Relaxed structures: Li2AuCd

One point defect at a time was put into Li2AuCd: Au-on-Li antisite; Cd vacancy; Cd-on-Au antisite. The perfect cell has 32 atoms. Its lattice was held, and the atoms relaxed.

Li2AuCd (Fm-3m), relaxed in r2SCAN (VASP):
{"group": "Fm-3m", "cell": {"a": 6.323}, "sites": [["Au", "4b", 0, 0, 0.5], ["Cd", "4a", 0, 0, 0], ["Li", "8c", 0.25, 0.25, 0.25]]}

Li2AuCd (Fm-3m), relaxed in PBEsol (VASP):
{"group": "Fm-3m", "cell": {"a": 6.282}, "sites": [["Au", "4b", 0, 0, 0.5], ["Cd", "4a", 0, 0, 0], ["Li", "8c", 0.25, 0.25, 0.25]]}

Li2AuCd (Fm-3m), relaxed in LAK (VASP):
{"group": "Fm-3m", "cell": {"a": 6.515}, "sites": [["Au", "4b", 0, 0, 0.5], ["Cd", "4a", 0, 0, 0], ["Li", "8c", 0.25, 0.25, 0.25]]}

Li2AuCd (Fm-3m), relaxed in PBE+D3(BJ) (CP2K):
{"group": "Fm-3m", "cell": {"a": 6.238}, "sites": [["Au", "4b", 0, 0, 0.5], ["Cd", "4a", 0, 0, 0], ["Li", "8c", 0.25, 0.25, 0.25]]}

A neutral Au-on-Li antisite in Li2AuCd (Fm-3m), 32-atom cell, relaxed in r2SCAN (VASP):
{"group": "F-43m", "cell": {"a": 12.647}, "sites": [["Au", "4a", 0, 0, 0], ["Au", "16e", 0.1252, 0.1252, 0.3748], ["Au", "16e", 0.1297, 0.1297, 0.8703], ["Cd", "16e", 0.1243, 0.1243, 0.6243], ["Cd", "16e", 0.1288, 0.1288, 0.1288], ["Li", "4b", 0, 0, 0.5], ["Li", "4c", 0.25, 0.25, 0.25], ["Li", "4d", 0.25, 0.25, 0.75], ["Li", "24f", 0, 0, 0.2464], ["Li", "24g", 0.0018, 0.25, 0.75]]}

A neutral Au-on-Li antisite in Li2AuCd (Fm-3m), 32-atom cell, relaxed in PBEsol (VASP):
{"group": "F-43m", "cell": {"a": 12.563}, "sites": [["Au", "4a", 0, 0, 0], ["Au", "16e", 0.1251, 0.1251, 0.3749], ["Au", "16e", 0.1294, 0.1294, 0.8706], ["Cd", "16e", 0.1246, 0.1246, 0.6246], ["Cd", "16e", 0.1286, 0.1286, 0.1286], ["Li", "4b", 0, 0, 0.5], ["Li", "4c", 0.25, 0.25, 0.25], ["Li", "4d", 0.25, 0.25, 0.75], ["Li", "24f", 0, 0, 0.2464], ["Li", "24g", 0.001, 0.25, 0.75]]}

A neutral Cd vacancy in Li2AuCd (Fm-3m), 32-atom cell, relaxed in r2SCAN (VASP):
{"group": "Fm-3m", "cell": {"a": 12.647}, "sites": [["Au", "8c", 0.25, 0.25, 0.25], ["Au", "24e", 0, 0, 0.2579], ["Cd", "4b", 0, 0, 0.5], ["Cd", "24d", 0, 0.25, 0.25], ["Li", "32f", 0.1154, 0.1154, 0.1154], ["Li", "32f", 0.1275, 0.1275, 0.3725]]}

A neutral Cd vacancy in Li2AuCd (Fm-3m), 32-atom cell, relaxed in PBEsol (VASP):
{"group": "Fm-3m", "cell": {"a": 12.563}, "sites": [["Au", "8c", 0.25, 0.25, 0.25], ["Au", "24e", 0, 0, 0.2586], ["Cd", "4b", 0, 0, 0.5], ["Cd", "24d", 0, 0.25, 0.25], ["Li", "32f", 0.1159, 0.1159, 0.1159], ["Li", "32f", 0.1274, 0.1274, 0.3726]]}

A neutral Cd-on-Au antisite in Li2AuCd (Fm-3m), 32-atom cell, relaxed in r2SCAN (VASP):
{"group": "Fm-3m", "cell": {"a": 12.647}, "sites": [["Au", "4a", 0, 0, 0], ["Au", "24d", 0, 0.25, 0.25], ["Cd", "4b", 0, 0, 0.5], ["Cd", "8c", 0.25, 0.25, 0.25], ["Cd", "24e", 0, 0, 0.2491], ["Li", "32f", 0.1249, 0.1249, 0.1249], ["Li", "32f", 0.1281, 0.1281, 0.3719]]}

A neutral Cd-on-Au antisite in Li2AuCd (Fm-3m), 32-atom cell, relaxed in PBEsol (VASP):
{"group": "Fm-3m", "cell": {"a": 12.563}, "sites": [["Au", "4a", 0, 0, 0], ["Au", "24d", 0, 0.25, 0.25], ["Cd", "4b", 0, 0, 0.5], ["Cd", "8c", 0.25, 0.25, 0.25], ["Cd", "24e", 0, 0, 0.2485], ["Li", "32f", 0.125, 0.125, 0.125], ["Li", "32f", 0.1276, 0.1276, 0.3724]]}

A neutral Cd-on-Au antisite in Li2AuCd (Fm-3m), 32-atom cell, relaxed in LAK (VASP):
{"group": "Fm-3m", "cell": {"a": 13.029}, "sites": [["Au", "4a", 0, 0, 0], ["Au", "24d", 0, 0.25, 0.25], ["Cd", "4b", 0, 0, 0.5], ["Cd", "8c", 0.25, 0.25, 0.25], ["Cd", "24e", 0, 0, 0.2505], ["Li", "32f", 0.1246, 0.1246, 0.1246], ["Li", "32f", 0.1283, 0.1283, 0.3717]]}

A neutral Cd-on-Au antisite in Li2AuCd (Fm-3m), 32-atom cell, relaxed in PBE+D3(BJ) (CP2K):
{"group": "Fm-3m", "cell": {"a": 12.475}, "sites": [["Au", "4a", 0, 0, 0], ["Au", "24d", 0, 0.25, 0.25], ["Cd", "4b", 0, 0, 0.5], ["Cd", "8c", 0.25, 0.25, 0.25], ["Cd", "24e", 0, 0, 0.2487], ["Li", "32f", 0.1251, 0.1251, 0.1251], ["Li", "32f", 0.1277, 0.1277, 0.3723]]}
